Relaxed structures: PtMn

The crystal structure of PtMn at 10 GPa was changed from CsCl type to Cmmm or P4/mmm. The composition was held, and the atoms and the lattice relaxed at 10 GPa within each structure's symmetry.

PtMn (P4/mmm), at 10 GPa, started as Cmmm, spin-polarized, relaxed in PBEsol (GPAW):
{"group": "P4/mmm", "cell": {"a": 2.795, "c": 3.503}, "sites": [["Mn", "1a", 0, 0, 0], ["Pt", "1d", 0.5, 0.5, 0.5]]}

PtMn (P4/mmm), at 10 GPa, started as P4/mmm, spin-polarized, relaxed in PBEsol (GPAW):
{"group": "P4/mmm", "cell": {"a": 3.116, "c": 2.865}, "sites": [["Mn", "1a", 0, 0, 0], ["Pt", "1d", 0.5, 0.5, 0.5]]}
